Crystal record: Cs4PbSnSe6 (Cm)

The starting structure is that of Cs2SnSe3 (C2/m), with half of the Sn replaced by Pb in one ordered arrangement.

We optimised the atoms and lattice with plane-wave PBE in GPAW, keeping the symmetry. We then ran the hybrid HSE06@PBE (GPAW) and SCAN (VASP) on the result. For comparison we relaxed it with the machine-learned potential PET-OMat-S.

Computing times, on virtual CPUs of a shared server
Method | k-points | One run
PBE (GPAW) | 4×4×3 | 3.5 min on 6 CPUs
SCAN (VASP) | 4×4×3 | not given
HSE06@PBE (GPAW) | 2×2×2 | 3.2 min on 4 CPUs
PET-OMat-S | n/a | under 1 s on 1 CPU
One run is the wall time to compute the 12-atom cell from scratch, at fixed geometry with those k-points, plus any analysis of its bands, orbitals and charges, which differs between methods.

Spin-orbit coupling is left out of the properties listed below, though the crystal holds Pb.

data_Cs4PbSnSe6
_symmetry_space_group_name_H-M 'Cm'
_symmetry_Int_Tables_number 8
_cell_length_a 15.314
_cell_length_b 7.653
_cell_length_c 10.929
_cell_angle_alpha 90
_cell_angle_beta 125.41
_cell_angle_gamma 90
loop_
_atom_site_label
_atom_site_fract_x
_atom_site_fract_y
_atom_site_fract_z
Se1 0.3831 0 0.0893
Se2 0.6166 0 0.9198
Se3 0.1984 0 0.2736
Se4 0.8058 0 0.7237
Se5 0.4944 0.2589 0.4949
Sn1 0.377 0 0.3135
Cs1 0.3176 0 0.6832
Cs2 0.6848 0 0.3141
Cs3 0.0879 0 0.8727
Cs4 0.9163 0 0.1313
Pb1 0.6237 0 0.6891

Pb has 4 Se at 2.58 to 2.74 Å.

Property | Method and value
Band gap (eV) | PBE gives 1.09, HSE06@PBE gives 1.88, SCAN gives 1.29
Formation energy (eV/atom) | PBE gives −0.875, PET-OMat-S gives −0.871
Volume per atom (Å³) | PBE gives 43.50, PET-OMat-S gives 43.63
Harmonic-mean electron mass (m_e) | PBE gives 0.660

In PBE the gap is direct; the valence edge is mainly Se p; the conduction edge is mainly Se p and Pb s. Local-orbital LDA in the program SIESTA disagrees on the volume per atom, giving 36.98 Å³.

At 0 K, PET-OMat-S finds a vibration that is very soft or unstable.